Crystal record: TiPtS4 (P-3m1)

TiPtS4 was built from SnPtS4 (P-3m1; itself made from SnS2 by substitution) by replacing Sn by Ti.

How was it computed?
PBE+D3(BJ): plane-wave DFT (our DFT code), gave the structure

Computing times, on virtual CPUs of a shared Intel Xeon (Granite Rapids) server
Method | k-points | One run
PBE+D3(BJ) (our DFT code) | 11×11×3 | 19 s on 1 CPU
One run is the wall time to compute the 6-atom cell from scratch, at fixed geometry with those k-points, plus any analysis of its bands, orbitals and charges, which differs between methods.

The density of states is a broadened average over interpolated bands, and can be 20% or more from the value at the Fermi level itself. The formation energy's elemental references include the S8 molecule.

Where are the atoms?
The crystal is trigonal (P-3m1). Its primitive cell in fractional coordinates:
a, b, c = 3.477, 3.477, 10.427 Å; α, β, γ = 90°, 90°, 120°
S 0.3333 0.6667 0.1326
S 0.6667 0.3333 0.3784
S 0.3333 0.6667 0.6216
S 0.6667 0.3333 0.8674
Ti 0 0 0
Pt 0 0 0.5

What is known of its stability?
At 0 K, PBE+D3(BJ) finds no imaginary vibration at the zone centre.

What does the calculation predict?
Property | PBE+D3(BJ)
Formation energy (eV/atom) | −0.932
Volume per atom (Å³) | 18.19
Bulk modulus (GPa) | 49
Density of states at E_F (states/eV per atom) | 0.20
Shear modulus (GPa) | 36
Highest phonon at Γ (cm⁻¹) | 361

It has no band gap in PBE+D3(BJ), and the states at the Fermi level are mainly Ti d and S p. Local-orbital optB88-vdW in the program CP2K disagrees on the volume per atom, giving 19.51 Å³.